Relaxed structures: CaMgSi3

In CaMgSi3, a fraction x of the Si atoms was replaced by Ge. Every composition used one cell of 10 atoms with 6 of these sites, and the atoms and the lattice relaxed.

CaMgSi3 (Pmn21), relaxed in r2SCAN+D3(BJ) (our DFT code):
{"group": "Pmn2_1", "cell": {"a": 4.111, "b": 8.067, "c": 6.67}, "sites": [["Ca", "2a", 0, 0.2586, 0.7501], ["Mg", "2a", 0, 0.3933, 0.2467], ["Si", "2a", 0, 0.0698, 0.1612], ["Si", "2a", 0, 0.6128, 0.9733], ["Si", "2a", 0, 0.8899, 0.8688]]}

CaMgSi3 (Pmn21), relaxed in LDA (SIESTA):
{"group": "Pmn2_1", "cell": {"a": 4.037, "b": 8.007, "c": 6.708}, "sites": [["Ca", "2a", 0, 0.257, 0.7525], ["Mg", "2a", 0, 0.3904, 0.2443], ["Si", "2a", 0, 0.0663, 0.1599], ["Si", "2a", 0, 0.6123, 0.976], ["Si", "2a", 0, 0.8909, 0.8673]]}

CaMgSi2Ge (Pm), relaxed in PBEsol (our DFT code):
{"group": "Pm", "cell": {"a": 6.735, "b": 4.162, "c": 8.147, "beta": 90.48}, "sites": [["Ca", "1a", 0.7527, 0, 0.4899], ["Ca", "1b", 0.2465, 0.5, 0.0094], ["Ge", "1a", 0.8672, 0, 0.8538], ["Ge", "1b", 0.4765, 0.5, 0.3626], ["Mg", "1a", 0.2498, 0, 0.3559], ["Mg", "1b", 0.7473, 0.5, 0.1443], ["Si", "1a", 0.1688, 0, 0.6773], ["Si", "1a", 0.9727, 0, 0.14], ["Si", "1b", 0.3671, 0.5, 0.6429], ["Si", "1b", 0.6514, 0.5, 0.8239]]}

CaMgSi2Ge (Pm), relaxed in r2SCAN+D3(BJ) (our DFT code):
{"group": "Pm", "cell": {"a": 6.715, "b": 4.162, "c": 8.136, "beta": 90.54}, "sites": [["Ca", "1a", 0.7526, 0, 0.4882], ["Ca", "1b", 0.2459, 0.5, 0.0112], ["Ge", "1a", 0.8677, 0, 0.8546], ["Ge", "1b", 0.4761, 0.5, 0.3626], ["Mg", "1a", 0.2517, 0, 0.3541], ["Mg", "1b", 0.748, 0.5, 0.1462], ["Si", "1a", 0.167, 0, 0.6752], ["Si", "1a", 0.972, 0, 0.1403], ["Si", "1b", 0.3682, 0.5, 0.6419], ["Si", "1b", 0.6508, 0.5, 0.8256]]}

Ca2Mg2Si3Ge3 (Pm), relaxed in PBEsol (our DFT code):
{"group": "Pm", "cell": {"a": 6.74, "b": 4.149, "c": 8.142, "beta": 90.23}, "sites": [["Ca", "1a", 0.2513, 0, 0.4937], ["Ca", "1b", 0.7505, 0.5, 0.0069], ["Ge", "1a", 0.0247, 0, 0.1399], ["Ge", "1b", 0.3407, 0.5, 0.8208], ["Ge", "1b", 0.5249, 0.5, 0.3607], ["Mg", "1a", 0.7523, 0, 0.3583], ["Mg", "1b", 0.2524, 0.5, 0.1424], ["Si", "1a", 0.1255, 0, 0.8573], ["Si", "1a", 0.8384, 0, 0.6799], ["Si", "1b", 0.6393, 0.5, 0.6402]]}

Ca2Mg2Si3Ge3 (Pm), relaxed in r2SCAN+D3(BJ) (our DFT code):
{"group": "Pm", "cell": {"a": 6.717, "b": 4.15, "c": 8.121, "beta": 90.28}, "sites": [["Ca", "1a", 0.2521, 0, 0.4919], ["Ca", "1b", 0.7504, 0.5, 0.0094], ["Ge", "1a", 0.0251, 0, 0.1398], ["Ge", "1b", 0.3416, 0.5, 0.823], ["Ge", "1b", 0.5259, 0.5, 0.36], ["Mg", "1a", 0.7513, 0, 0.3562], ["Mg", "1b", 0.2504, 0.5, 0.1443], ["Si", "1a", 0.1257, 0, 0.8582], ["Si", "1a", 0.8399, 0, 0.678], ["Si", "1b", 0.6376, 0.5, 0.6393]]}

Ca2Mg2Si3Ge3 (Pm), relaxed in LDA (SIESTA):
{"group": "Pm", "cell": {"a": 6.708, "b": 4.118, "c": 8.077, "beta": 90.32}, "sites": [["Ca", "1a", 0.2507, 0, 0.4924], ["Ca", "1b", 0.7494, 0.5, 0.0086], ["Ge", "1a", 0.0228, 0, 0.1399], ["Ge", "1b", 0.3427, 0.5, 0.821], ["Ge", "1b", 0.5232, 0.5, 0.3607], ["Mg", "1a", 0.7511, 0, 0.3574], ["Mg", "1b", 0.2507, 0.5, 0.1426], ["Si", "1a", 0.1274, 0, 0.8568], ["Si", "1a", 0.8406, 0, 0.6794], ["Si", "1b", 0.6413, 0.5, 0.6413]]}

Ca2Mg2SiGe5 (Pm), relaxed in PBEsol (our DFT code):
{"group": "Pm", "cell": {"a": 6.823, "b": 4.235, "c": 8.197, "beta": 90.43}, "sites": [["Ca", "1a", 0.7486, 0, 0.4908], ["Ca", "1b", 0.2411, 0.5, 0.0072], ["Ge", "1a", 0.1669, 0, 0.6709], ["Ge", "1a", 0.8683, 0, 0.8548], ["Ge", "1a", 0.9725, 0, 0.1453], ["Ge", "1b", 0.4769, 0.5, 0.3616], ["Ge", "1b", 0.6482, 0.5, 0.8299], ["Mg", "1a", 0.2578, 0, 0.3513], ["Mg", "1b", 0.7503, 0.5, 0.1489], ["Si", "1b", 0.3694, 0.5, 0.6392]]}

Ca2Mg2SiGe5 (Pm), relaxed in r2SCAN+D3(BJ) (our DFT code):
{"group": "Pm", "cell": {"a": 6.801, "b": 4.223, "c": 8.182, "beta": 90.46}, "sites": [["Ca", "1a", 0.7494, 0, 0.4889], ["Ca", "1b", 0.2407, 0.5, 0.0096], ["Ge", "1a", 0.1643, 0, 0.6693], ["Ge", "1a", 0.8684, 0, 0.856], ["Ge", "1a", 0.9727, 0, 0.1454], ["Ge", "1b", 0.4768, 0.5, 0.361], ["Ge", "1b", 0.6466, 0.5, 0.8314], ["Mg", "1a", 0.2581, 0, 0.3503], ["Mg", "1b", 0.7521, 0.5, 0.1502], ["Si", "1b", 0.3709, 0.5, 0.6379]]}

CaMgGe3 (Pmn21), relaxed in r2SCAN+D3(BJ) (our DFT code):
{"group": "Pmn2_1", "cell": {"a": 4.272, "b": 8.232, "c": 6.841}, "sites": [["Ca", "2a", 0, 0.2625, 0.743], ["Ge", "2a", 0, 0.0881, 0.1532], ["Ge", "2a", 0, 0.6073, 0.9752], ["Ge", "2a", 0, 0.8943, 0.8692], ["Mg", "2a", 0, 0.4045, 0.2594]]}

CaMgGe3 (Pmn21), relaxed in LDA (SIESTA):
{"group": "Pmn2_1", "cell": {"a": 4.272, "b": 8.182, "c": 6.822}, "sites": [["Ca", "2a", 0, 0.2626, 0.7435], ["Ge", "2a", 0, 0.0909, 0.1512], ["Ge", "2a", 0, 0.6087, 0.9775], ["Ge", "2a", 0, 0.8976, 0.8649], ["Mg", "2a", 0, 0.4064, 0.2629]]}
